Relaxed structures: Ga4Al2N3P3

In Ga4Al2N3P3, a fraction x of the P atoms was replaced by As. Every composition used one cell of 12 atoms with 3 of these sites, and the atoms and the lattice relaxed.

Ga4Al2N3P3 (R3), relaxed in PBEsol (VASP):
{"group": "R3", "cell": {"a": 6.016, "c": 17.456}, "sites": [["Al", "3a", 0, 0, 0.3473], ["Al", "3a", 0, 0, 0.6818], ["Ga", "3a", 0, 0, 0.0097], ["Ga", "9b", 0.0035, 0.3344, 0.1529], ["N", "9b", 0.0009, 0.3433, 0.0403], ["P", "3a", 0, 0, 0.2106], ["P", "3a", 0, 0, 0.5454], ["P", "3a", 0, 0, 0.8753]]}

Ga4Al2N3AsP2 (R3), relaxed in PBEsol (VASP):
{"group": "R3", "cell": {"a": 6.059, "c": 17.611}, "sites": [["Al", "3a", 0, 0, 0.3168], ["Al", "3a", 0, 0, 0.6541], ["As", "3a", 0, 0, 0.1241], ["Ga", "3a", 0, 0, 0.9875], ["Ga", "9b", 0.0042, 0.3471, 0.1815], ["N", "9b", 0.0132, 0.3369, 0.2929], ["P", "3a", 0, 0, 0.4531], ["P", "3a", 0, 0, 0.7909]]}

Ga4Al2N3As2P (R3), relaxed in PBEsol (VASP):
{"group": "R3", "cell": {"a": 6.096, "c": 17.812}, "sites": [["Al", "3a", 0, 0, 0.3483], ["Al", "3a", 0, 0, 0.682], ["As", "3a", 0, 0, 0.2096], ["As", "3a", 0, 0, 0.8778], ["Ga", "3a", 0, 0, 0.0142], ["Ga", "9b", 0.0013, 0.3226, 0.4838], ["N", "9b", 0.0017, 0.3503, 0.0404], ["P", "3a", 0, 0, 0.5458]]}

Ga4Al2N3As3 (R3), relaxed in PBEsol (VASP):
{"group": "R3", "cell": {"a": 6.126, "c": 18.034}, "sites": [["Al", "3a", 0, 0, 0.3149], ["Al", "3a", 0, 0, 0.6505], ["As", "3a", 0, 0, 0.1235], ["As", "3a", 0, 0, 0.4526], ["As", "3a", 0, 0, 0.7893], ["Ga", "3a", 0, 0, 0.9872], ["Ga", "9b", 0.0014, 0.3299, 0.5178], ["N", "9b", 0.0169, 0.335, 0.2929]]}
